Crystal record: Y3Ti3Al2C2 (P4mm)

Y3Ti3Al2C2 was modelled from La3Ti3Al2C2 (P4mm; itself made from La3AlC by substitution) by replacing La by Y.

Method
The geometry is from PBE (420 eV cutoff) under symmetry constraints. Values from the machine-learned potential PET-OMat-S and r2SCAN+D3(BJ) follow a separate relaxation.

Computing times, on virtual CPUs of a shared Intel Xeon (Granite Rapids) server
Method | k-points | One run
PBE | 7×7×4 | 41 s on 2 CPUs
r2SCAN+D3(BJ) | 7×7×4 | 74 s on 1 CPU
PET-OMat-S | n/a | under 1 s on 1 CPU
One run is the wall time to compute the 10-atom cell from scratch, at fixed geometry with those k-points, plus any analysis of its bands, orbitals and charges, which differs between methods.

The density of states is a broadened average over interpolated bands, and can be 20% or more from the value at the Fermi level itself. The formation energy's elemental references include diamond-cubic C.

Properties
Method | Formation energy (eV/atom) | Volume per atom (Å³) | Bulk modulus (GPa) | Density of states at E_F (states/eV per atom)
PBE | −0.364 | 18.77 | n/a | 0.71
PET-OMat-S | −0.366 | 18.77 | 95 | n/a
r2SCAN+D3(BJ) | −0.425 | 18.40 | n/a | 0.66

It has no band gap in PBE, and the states at the Fermi level are mainly Ti d and Y d.

Stability
At 0 K, PET-OMat-S finds it unstable, with imaginary vibration in a supercell of 40 atoms (down to 31i cm⁻¹).

Structure
data_Y3Ti3Al2C2
_symmetry_space_group_name_H-M 'P4mm'
_symmetry_Int_Tables_number 99
_cell_length_a 4.535
_cell_length_b 4.535
_cell_length_c 9.126
_cell_angle_alpha 90
_cell_angle_beta 90
_cell_angle_gamma 90
loop_
_atom_site_label
_atom_site_fract_x
_atom_site_fract_y
_atom_site_fract_z
C1 0.5 0.5 0.2357
C2 0.5 0.5 0.7854
Al1 0 0 0.0221
Al2 0 0 0.4627
Ti1 0 0.5 0.2336
Ti2 0.5 0.5 0.0115
Y1 0 0.5 0.7633
Y2 0.5 0.5 0.4887